Relaxed structures: ZrRuRhGa

Shear strain was applied to ZrRuRhGa between [110] and [001]. The strain is the decrease of the right angle between them, in hundredths of a radian. Only the atoms relaxed in the strained cells.

ZrRuRhGa (F-43m), relaxed in LDA (VASP):
{"group": "F-43m", "cell": {"a": 6.189}, "sites": [["Ga", "4b", 0, 0, 0.5], ["Rh", "4d", 0.25, 0.25, 0.75], ["Ru", "4c", 0.25, 0.25, 0.25], ["Zr", "4a", 0, 0, 0]]}

ZrRuRhGa (F-43m), relaxed in BEEF-vdW (VASP):
{"group": "F-43m", "cell": {"a": 6.325}, "sites": [["Ga", "4b", 0, 0, 0.5], ["Rh", "4d", 0.25, 0.25, 0.75], ["Ru", "4c", 0.25, 0.25, 0.25], ["Zr", "4a", 0, 0, 0]]}

ZrRuRhGa (F-43m), relaxed in HSEsol (our DFT code):
{"group": "F-43m", "cell": {"a": 6.199}, "sites": [["Ga", "4b", 0, 0, 0.5], ["Rh", "4c", 0.25, 0.25, 0.25], ["Ru", "4d", 0.25, 0.25, 0.75], ["Zr", "4a", 0, 0, 0]]}

ZrRuRhGa (F-43m), +1.12% shear strain between [110] and [001], relaxed in r2SCAN (our DFT code):
{"group": "Cm", "cell": {"a": 7.632, "b": 4.43, "c": 4.43, "beta": 124.84}, "sites": [["Ga", "2a", 0, 0.5, 0.5001], ["Rh", "2a", 0.25, 0, 0.7493], ["Ru", "2a", 0.25, 0.5, 0.2506], ["Zr", "2a", 0.5, 0.5, 0.0001]]}

ZrRuRhGa (F-43m), +1.12% shear strain between [110] and [001], relaxed in PBEsol (our DFT code):
{"group": "Cm", "cell": {"a": 7.589, "b": 4.405, "c": 4.405, "beta": 124.84}, "sites": [["Ga", "2a", 0.5, 0, 0.5], ["Rh", "2a", 0.25, 0, 0.7493], ["Ru", "2a", 0.25, 0.5, 0.2506], ["Zr", "2a", 0.5, 0.5, 0.0001]]}

ZrRuRhGa (F-43m), +1.12% shear strain between [110] and [001], relaxed in BEEF-vdW (VASP):
{"group": "Cm", "cell": {"a": 7.706, "b": 4.472, "c": 4.472, "beta": 124.84}, "sites": [["Ga", "2a", 0.5, 0, 0.5], ["Rh", "2a", 0.25, 0, 0.7492], ["Ru", "2a", 0.25, 0.5, 0.2506], ["Zr", "2a", 0, 0, 0.0001]]}

ZrRuRhGa (F-43m), +1.12% shear strain between [110] and [001], relaxed in HSE06 (our DFT code):
{"group": "Cm", "cell": {"a": 7.61, "b": 4.417, "c": 4.417, "beta": 124.84}, "sites": [["Ga", "2a", 0, 0.5, 0.5001], ["Rh", "2a", 0.25, 0, 0.7494], ["Ru", "2a", 0.25, 0.5, 0.2505], ["Zr", "2a", 0, 0, 0.0001]]}

ZrRuRhGa (F-43m), +1.12% shear strain between [110] and [001], relaxed in HSEsol (our DFT code):
{"group": "Cm", "cell": {"a": 7.552, "b": 4.383, "c": 4.383, "beta": 124.84}, "sites": [["Ga", "2a", 0, 0.5, 0.4999], ["Rh", "2a", 0.25, 0.5, 0.2506], ["Ru", "2a", 0.25, 0, 0.7495], ["Zr", "2a", 0, 0, 0.9999]]}

ZrRuRhGa (F-43m), +2.25% shear strain between [110] and [001], relaxed in r2SCAN (our DFT code):
{"group": "Cm", "cell": {"a": 7.591, "b": 4.43, "c": 4.43, "beta": 124.4}, "sites": [["Ga", "2a", 0, 0.5, 0.5001], ["Rh", "2a", 0.25, 0, 0.7485], ["Ru", "2a", 0.25, 0.5, 0.2512], ["Zr", "2a", 0.5, 0.5, 0.0002]]}

ZrRuRhGa (F-43m), +2.25% shear strain between [110] and [001], relaxed in PBEsol (our DFT code):
{"group": "Cm", "cell": {"a": 7.548, "b": 4.405, "c": 4.405, "beta": 124.4}, "sites": [["Ga", "2a", 0.5, 0, 0.5001], ["Rh", "2a", 0.25, 0, 0.7485], ["Ru", "2a", 0.25, 0.5, 0.2512], ["Zr", "2a", 0.5, 0.5, 0.0002]]}

ZrRuRhGa (F-43m), +2.25% shear strain between [110] and [001], relaxed in BEEF-vdW (VASP):
{"group": "Cm", "cell": {"a": 7.664, "b": 4.472, "c": 4.473, "beta": 124.4}, "sites": [["Ga", "2a", 0.5, 0, 0.5001], ["Rh", "2a", 0.25, 0, 0.7485], ["Ru", "2a", 0.25, 0.5, 0.2512], ["Zr", "2a", 0.5, 0.5, 0.0002]]}

ZrRuRhGa (F-43m), +2.25% shear strain between [110] and [001], relaxed in HSE06 (our DFT code):
{"group": "Cm", "cell": {"a": 7.569, "b": 4.417, "c": 4.417, "beta": 124.4}, "sites": [["Ga", "2a", 0, 0.5, 0.5001], ["Rh", "2a", 0.25, 0, 0.7487], ["Ru", "2a", 0.25, 0.5, 0.251], ["Zr", "2a", 0.5, 0.5, 0.0001]]}

ZrRuRhGa (F-43m), +2.25% shear strain between [110] and [001], relaxed in HSEsol (our DFT code):
{"group": "Cm", "cell": {"a": 7.512, "b": 4.383, "c": 4.384, "beta": 124.4}, "sites": [["Ga", "2a", 0.5, 0, 0.4999], ["Rh", "2a", 0.25, 0.5, 0.2513], ["Ru", "2a", 0.25, 0, 0.7489], ["Zr", "2a", 0, 0, 0.9999]]}

ZrRuRhGa (F-43m), +3.38% shear strain between [110] and [001], relaxed in r2SCAN (our DFT code):
{"group": "Cm", "cell": {"a": 7.55, "b": 4.43, "c": 4.43, "beta": 123.97}, "sites": [["Ga", "2a", 0, 0.5, 0.5002], ["Rh", "2a", 0.25, 0, 0.7478], ["Ru", "2a", 0.25, 0.5, 0.2518], ["Zr", "2a", 0.5, 0.5, 0.0003]]}

ZrRuRhGa (F-43m), +3.38% shear strain between [110] and [001], relaxed in PBEsol (our DFT code):
{"group": "Cm", "cell": {"a": 7.508, "b": 4.405, "c": 4.405, "beta": 123.97}, "sites": [["Ga", "2a", 0, 0.5, 0.5001], ["Rh", "2a", 0.25, 0, 0.7477], ["Ru", "2a", 0.25, 0.5, 0.2518], ["Zr", "2a", 0.5, 0.5, 0.0004]]}

ZrRuRhGa (F-43m), +3.38% shear strain between [110] and [001], relaxed in LDA (VASP):
{"group": "Cm", "cell": {"a": 7.46, "b": 4.377, "c": 4.377, "beta": 123.97}, "sites": [["Ga", "2a", 0, 0.5, 0.5001], ["Rh", "2a", 0.25, 0, 0.7476], ["Ru", "2a", 0.25, 0.5, 0.2519], ["Zr", "2a", 0.5, 0.5, 0.0004]]}

ZrRuRhGa (F-43m), +3.38% shear strain between [110] and [001], relaxed in BEEF-vdW (VASP):
{"group": "Cm", "cell": {"a": 7.623, "b": 4.472, "c": 4.473, "beta": 123.97}, "sites": [["Ga", "2a", 0.5, 0, 0.5001], ["Rh", "2a", 0.25, 0, 0.7477], ["Ru", "2a", 0.25, 0.5, 0.2518], ["Zr", "2a", 0.5, 0.5, 0.0004]]}

ZrRuRhGa (F-43m), +3.38% shear strain between [110] and [001], relaxed in HSE06 (our DFT code):
{"group": "Cm", "cell": {"a": 7.528, "b": 4.417, "c": 4.417, "beta": 123.97}, "sites": [["Ga", "2a", 0, 0.5, 0.5002], ["Rh", "2a", 0.25, 0, 0.748], ["Ru", "2a", 0.25, 0.5, 0.2516], ["Zr", "2a", 0.5, 0.5, 0.0001]]}

ZrRuRhGa (F-43m), +3.38% shear strain between [110] and [001], relaxed in HSEsol (our DFT code):
{"group": "Cm", "cell": {"a": 7.471, "b": 4.383, "c": 4.384, "beta": 123.97}, "sites": [["Ga", "2a", 0.5, 0, 0.4998], ["Rh", "2a", 0.25, 0.5, 0.252], ["Ru", "2a", 0.25, 0, 0.7484], ["Zr", "2a", 0, 0, 0.9999]]}
